Relaxed structures: MgSc2In

Films of MgSc2In with (110) faces were cut to different thicknesses. Each has the bulk's composition, and bare surfaces. Indices refer to the conventional cell of the ordered crystal (Pmmm). On the tetragonal axes of the simpler crystal in which Mg and In aren't told apart, (110) is of the type {101}. The in-plane lattice was held at the bulk's, and all atoms relaxed.

MgSc2In (Pmmm), relaxed in r2SCAN+SOC:
{"group": "Pmmm", "cell": {"a": 3.286, "b": 4.279, "c": 6.44}, "sites": [["In", "1h", 0.5, 0.5, 0.5], ["Mg", "1f", 0.5, 0.5, 0], ["Sc", "2q", 0, 0, 0.255]]}

The (110) surface of MgSc2In (Pmmm), 5.2 Å film, relaxed in r2SCAN:
8
Lattice="6.4392 0 0 0 5.3976 0 0 0 15.5802" pbc="T T F"
In 3.22 0.614 6.443
Mg 0 0.633 6.526
Sc 1.665 3.373 6.531
Sc 4.774 3.373 6.531
Sc 1.665 1.482 9.049
Sc 4.774 1.482 9.049
Mg 0 4.222 9.054
In 3.22 4.241 9.137

The (110) surface of MgSc2In (Pmmm), 5.2 Å film, relaxed in PBEsol:
8
Lattice="6.3666 0 0 0 5.3538 0 0 0 15.5802" pbc="T T F"
Mg 0 0.643 6.547
In 3.183 0.613 6.463
Sc 1.661 3.333 6.53
Sc 4.705 3.333 6.53
Mg 0 4.173 9.033
Sc 1.661 1.482 9.051
Sc 4.705 1.482 9.051
In 3.183 4.202 9.117

The (110) surface of MgSc2In (Pmmm), 5.2 Å film, relaxed in r2SCAN+SOC:
8
Lattice="6.4403 0 0 0 5.3952 0 0 0 15.5802" pbc="T T F"
In 3.22 0.614 6.443
Mg 0 0.634 6.524
Sc 1.667 3.373 6.531
Sc 4.774 3.373 6.531
Sc 1.667 1.481 9.05
Sc 4.774 1.481 9.05
Mg 0 4.219 9.056
In 3.22 4.239 9.137

The (110) surface of MgSc2In (Pmmm), 7.7 Å film, relaxed in r2SCAN:
12
Lattice="6.4392 0 0 0 5.3976 0 0 0 18.1604" pbc="T T F"
In 3.22 0.728 6.349
Mg 0 0.741 6.429
Sc 1.679 3.458 6.535
Sc 4.76 3.458 6.535
Sc 1.63 1.438 9.08
Sc 4.809 1.438 9.08
Mg 0 4.136 9.08
In 3.22 4.136 9.08
Sc 1.679 4.815 11.625
Sc 4.76 4.815 11.625
Mg 0 2.134 11.732
In 3.22 2.147 11.811

The (110) surface of MgSc2In (Pmmm), 7.7 Å film, relaxed in PBEsol:
12
Lattice="6.3666 0 0 0 5.3538 0 0 0 18.1604" pbc="T T F"
In 3.183 0.711 6.392
Mg 0 0.731 6.463
Sc 1.666 3.413 6.559
Sc 4.701 3.413 6.559
Sc 1.616 1.426 9.08
Sc 4.751 1.426 9.08
Mg 0 4.103 9.08
In 3.183 4.103 9.08
Sc 1.666 4.793 11.601
Sc 4.701 4.793 11.601
Mg 0 2.121 11.698
In 3.183 2.141 11.768

The (110) surface of MgSc2In (Pmmm), 7.7 Å film, relaxed in r2SCAN+SOC:
12
Lattice="6.4403 0 0 0 5.3952 0 0 0 18.1604" pbc="T T F"
Mg 0 0.743 6.43
In 3.22 0.729 6.35
Sc 1.68 3.459 6.536
Sc 4.76 3.459 6.536
Sc 1.631 1.437 9.08
Sc 4.809 1.437 9.08
Mg 0 4.135 9.08
In 3.22 4.135 9.08
Sc 1.68 4.81 11.625
Sc 4.76 4.81 11.625
Mg 0 2.131 11.731
In 3.22 2.145 11.81

The (110) surface of MgSc2In (Pmmm), 10.3 Å film, relaxed in r2SCAN:
16
Lattice="6.4392 0 0 0 5.3976 0 0 0 20.7405" pbc="T T F"
In 3.22 0.692 6.367
Mg 0 0.718 6.452
Sc 1.674 3.439 6.511
Sc 4.765 3.439 6.511
Mg 0 4.168 9.045
In 3.22 4.185 9.042
Sc 1.629 1.487 9.098
Sc 4.81 1.487 9.098
Sc 1.629 4.806 11.643
Sc 4.81 4.806 11.643
Mg 0 2.125 11.695
In 3.22 2.108 11.699
Sc 1.674 2.854 14.23
Sc 4.765 2.854 14.23
Mg 0 0.177 14.289
In 3.22 0.203 14.373

The (110) surface of MgSc2In (Pmmm), 10.3 Å film, relaxed in PBEsol:
16
Lattice="6.3666 0 0 0 5.3538 0 0 0 20.7405" pbc="T T F"
In 3.183 0.661 6.425
Mg 0 0.69 6.493
Sc 1.661 3.378 6.551
Sc 4.706 3.378 6.551
Sc 1.614 1.465 9.113
Sc 4.753 1.465 9.113
Mg 0 4.122 9.059
In 3.183 4.138 9.059
Sc 1.614 4.776 11.628
Sc 4.753 4.776 11.628
Mg 0 2.12 11.681
In 3.183 2.104 11.681
Mg 0 0.198 14.248
Sc 1.661 2.864 14.189
Sc 4.706 2.864 14.189
In 3.183 0.227 14.316

The (110) surface of MgSc2In (Pmmm), 10.3 Å film, relaxed in r2SCAN+SOC:
16
Lattice="6.4403 0 0 0 5.3952 0 0 0 20.7405" pbc="T T F"
In 3.22 0.694 6.369
Mg 0 0.721 6.452
Sc 1.675 3.44 6.512
Sc 4.766 3.44 6.512
Mg 0 4.166 9.046
In 3.22 4.182 9.044
Sc 1.63 1.486 9.097
Sc 4.81 1.486 9.097
Sc 1.63 4.804 11.644
Sc 4.81 4.804 11.644
Mg 0 2.124 11.694
In 3.22 2.108 11.697
Sc 1.675 2.85 14.228
Sc 4.766 2.85 14.228
Mg 0 0.174 14.289
In 3.22 0.2 14.372
